Relaxed structures from a DFT study of N on Se's site in As2Se3 (P21/c)

They can include metastable forms and reference structures, such as a clean host or a free molecule. Learned potentials proposed many of the starting structures, and made any amorphous part.

A periodic cell (As24NSe35, net moment 1 μB), relaxed in DD-RSH-CAM:
60
Lattice="0 9.9959 0 0.1042 0 12.0943 12.9675 0 0.0064" pbc="T T T"
As 3.77 6.732 0.134
As 12.442 6.711 0.076
As 8.125 6.711 0.165
Se 0.085 8.77 1.115
Se 8.811 8.742 1.206
Se 4.407 8.772 1.184
Se 1.903 2.024 1.484
Se 6.252 2.016 1.484
Se 10.581 2.066 1.518
Se 2.23 5.913 1.824
Se 10.962 5.885 1.82
Se 6.582 5.915 1.855
As 1.64 8.022 2.8
As 5.985 8.015 2.837
As 10.384 7.971 2.866
As 4.862 3.015 3.202
As 0.536 3.051 3.206
As 9.219 3.104 3.247
Se 4.258 0.926 4.209
Se 8.636 0.99 4.217
Se 12.905 0.962 4.218
Se 0.3 7.04 4.58
Se 4.611 7.023 4.568
Se 9.038 6.966 4.62
Se 2.114 3.8 4.862
Se 6.408 3.79 4.874
Se 10.761 3.855 4.951
As 2.742 1.759 5.908
As 7.091 1.76 5.913
As 11.419 1.793 5.944
As 1.709 8.242 6.175
As 6.003 8.203 6.181
As 10.387 8.209 6.237
Se 2.336 6.193 7.218
Se 6.647 6.166 7.227
Se 4.139 2.93 7.527
Se 8.458 2.95 7.542
Se 12.796 3.008 7.54
N 10.741 6.886 7.463
Se 4.503 9.028 7.895
Se 8.812 9.025 7.905
Se 0.218 9.102 7.867
As 12.169 7.003 8.538
As 3.893 6.928 8.885
As 8.208 6.898 8.899
As 11.414 1.978 9.243
As 2.757 1.932 9.25
As 7.107 1.919 9.268
Se 2.173 4.029 10.254
Se 6.493 4.011 10.26
Se 10.812 4.059 10.266
Se 2.495 7.909 10.605
Se 6.851 7.903 10.634
Se 11.098 7.881 10.561
Se 4.316 1.159 10.915
Se 8.683 1.172 10.931
Se 12.957 1.181 10.909
As 0.643 3.213 11.949
As 4.968 3.196 11.958
As 9.302 3.224 11.97
